Sr10N4SeS3 (P1)

This crystal was derived from Ca5N2Se2 (C2/m) by replacing 75% of the Se by S in an ordered pattern, then replacing Ca by Sr.

Method
Structure relaxed by HSE06 in our DFT code. Also run on that structure: G0W0@r2SCAN (VASP).

Computing times, on virtual CPUs of a shared AMD EPYC server
Method | k-points | One run
HSE06 (our DFT code) | 2×2×2 | 1.8 min on 1 CPU
r2SCAN (our DFT code) | 3×3×3 | 3 min on 1 CPU
TM (VASP) | 3×3×3 | not given
SCAN (VASP) | 3×3×3 | not given
HSE12s+SOC (our DFT code) | 3×3×3 | 3.8 min on 16 CPUs
G0W0@r2SCAN (VASP) | 2×2×2 | not given
One run is the wall time to compute the 18-atom cell from scratch, at fixed geometry with those k-points, plus any analysis of its bands, orbitals and charges, which differs between methods. Semilocal runs correct the energies, forces and stresses of HSE06 (our DFT code) and HSE12s+SOC (our DFT code) for a coarse k-mesh, and a single run's time leaves them out.

The G0W0@r2SCAN gap is rough, as its basis and k-mesh aren't fully converged. The formation energy's elemental references include the S8 molecule. The HSE06 k-mesh is coarse, which can put its gap about 0.1 eV off.

Structure
The crystal is triclinic, P1 (No. 1), with a = 7.423 Å, b = 7.451 Å, c = 9.465 Å, α = 107.0°, β = 106.7°, γ = 101.0°. Its sites are N (0.041, 0.265, 0.844), (0.544, 0.766, 0.347), (0.962, 0.736, 0.154), (0.457, 0.235, 0.652); Sr (0.007, 0.996, 0.005), (0.500, 0.495, 0.497), (0.178, 0.425, 0.685), (0.692, 0.935, 0.199), (0.814, 0.573, 0.308), (0.306, 0.078, 0.807), (0.781, 0.483, 0.866), (0.285, 0.986, 0.367), (0.221, 0.513, 0.132), (0.719, 0.010, 0.636); S (0.450, 0.207, 0.174), (0.945, 0.705, 0.673), (0.053, 0.296, 0.325); Se (0.546, 0.795, 0.831).

Stability
At 0 K, PBEsol in our DFT code finds no imaginary vibration at the zone centre.

Properties
Method | Band gap (eV) | Formation energy (eV/atom) | Volume per atom (Å³) | Bulk modulus (GPa)
HSE06 | 1.62 | −1.228 | 25.40 | 51
G0W0@r2SCAN | 1.37 | n/a | n/a | n/a

In HSE06 the gap is indirect. TM typically makes a semiconductor's gap 1.0 eV too narrow. TM in the program VASP disagrees on the band gap, giving 0.69 eV. LDA in the program Quantum ESPRESSO disagrees on the band gap, giving 0.69 eV.